Crystal record: HfTi2SiO8 (Pmmm)

This crystal was built from HfTi2GeO8 (Pmmm; itself made from TiO2 by substitution) by replacing Ge by Si.

Method
Structure relaxed by PBEsol in the program GPAW. Also run on that structure: optB88-vdW+U (VASP; U = 3 eV on Ti d). Relaxed separately: the machine-learned potential SevenNet-l3i5.

Computing times, on virtual CPUs of a shared server
Method | k-points | One run
PBEsol (GPAW) | 9×4×4 | 5.5 min on 8 CPUs
optB88-vdW+U (VASP) | 9×4×4 | not given
r2SCAN+rVV10 (VASP) | 9×4×4 | not given
SevenNet-l3i5 | n/a | 1.4 s on 1 CPU
One run is the wall time to compute the 12-atom cell from scratch, at fixed geometry with those k-points, plus any analysis of its bands, orbitals and charges, which differs between methods.

A machine-learned potential finds that this structure, once disturbed, distorts and gains at least 9 meV per atom.

Structure
data_HfTi2SiO8
_symmetry_space_group_name_H-M 'Pmmm'
_symmetry_Int_Tables_number 47
_cell_length_a 2.958
_cell_length_b 6.483
_cell_length_c 6.53
_cell_angle_alpha 90
_cell_angle_beta 90
_cell_angle_gamma 90
loop_
_atom_site_label
_atom_site_fract_x
_atom_site_fract_y
_atom_site_fract_z
O1 0.5 0.3135 0
O2 0 0.5 0.3185
O3 0.5 0.2087 0.5
O4 0 0 0.2089
Ti1 0 0.5 0
Ti2 0 0 0.5
Si1 0.5 0.5 0.5
Hf1 0.5 0 0

Hf has 6 O at 2.01 to 2.03 Å; Ti has 6 O at 1.90 to 2.08 Å; Si has 6 O at 1.89 to 1.90 Å.

Properties
Property | Method and value
Band gap (eV) | PBEsol gives 1.34, optB88-vdW+U gives 1.72
Formation energy (eV/atom) | PBEsol gives −2.965, SevenNet-l3i5 gives −2.917
Volume per atom (Å³) | PBEsol gives 10.44, SevenNet-l3i5 gives 10.67
Bulk modulus (GPa) | SevenNet-l3i5 gives 227
Harmonic-mean electron mass (m_e) | PBEsol gives 0.875, optB88-vdW+U gives 0.885
Harmonic-mean hole mass (m_e) | PBEsol gives 2.36, optB88-vdW+U gives 2.31

In PBEsol the gap is direct; the valence edge is mainly O p; the conduction edge is mainly Ti d.

Stability
At 0 K, SevenNet-l3i5 finds it unstable, with imaginary vibration at the zone centre (down to 175i cm⁻¹).